Cubic Hf3VC4 from first principles

The starting structure is that of HfC (Fm-3m), with 1/4 of the Hf replaced by V in one ordered arrangement.

How was it computed?
We optimised the atoms and lattice with plane-wave PBEsol in GPAW, keeping the symmetry. For comparison we relaxed it with the machine-learned potential SevenNet-0, r2SCAN (VASP) and rev-vdW-DF2 (VASP).

Computing times, on virtual CPUs of a shared Intel Xeon server
Method | k-points | One run
PBEsol (GPAW) | 8×8×8 | 80 s on 2 CPUs
rev-vdW-DF2 (VASP) | 8×8×8 | not given
r2SCAN (VASP) | 8×8×8 | not given
SevenNet-0 | n/a | under 1 s on 1 CPU
One run is the wall time to compute the 8-atom cell from scratch, at fixed geometry with those k-points, plus any analysis of its bands, orbitals and charges, which differs between methods.

The formation energy's elemental references include diamond-cubic C. The density of states is a broadened average over interpolated bands, and can be 20% or more from the value at the Fermi level itself.

Where are the atoms?
The crystal is cubic (Pm-3m). Its primitive cell in fractional coordinates:
a, b, c = 4.52, 4.52, 4.52 Å; α, β, γ = 90°, 90°, 90°
C 0.5 0.5 0
C 0 0.5 0.5
C 0.5 0 0.5
C 0 0 0
V 0.5 0.5 0.5
Hf 0 0 0.5
Hf 0.5 0 0
Hf 0 0.5 0

What is known of its stability?
At 0 K, PBEsol in the program VASP finds no imaginary vibration at the zone centre.

What does the calculation predict?
Property | PBEsol | SevenNet-0 | r2SCAN | rev-vdW-DF2
Formation energy (eV/atom) | −0.740 | −0.719 | −0.907 | −0.812
Volume per atom (Å³) | 11.54 | 11.78 | 11.66 | 11.63
Bulk modulus (GPa) | 260 | 261 | 259 | n/a
Density of states at E_F (states/eV per atom) | 0.33 | n/a | 0.30 | 0.34
Shear modulus (GPa) | 189 | 147 | 196 | n/a
Debye temperature from elasticity (K) | 592 | 527 | 604 | n/a

It has no band gap in PBEsol, and the states at the Fermi level are mainly V d and Hf d.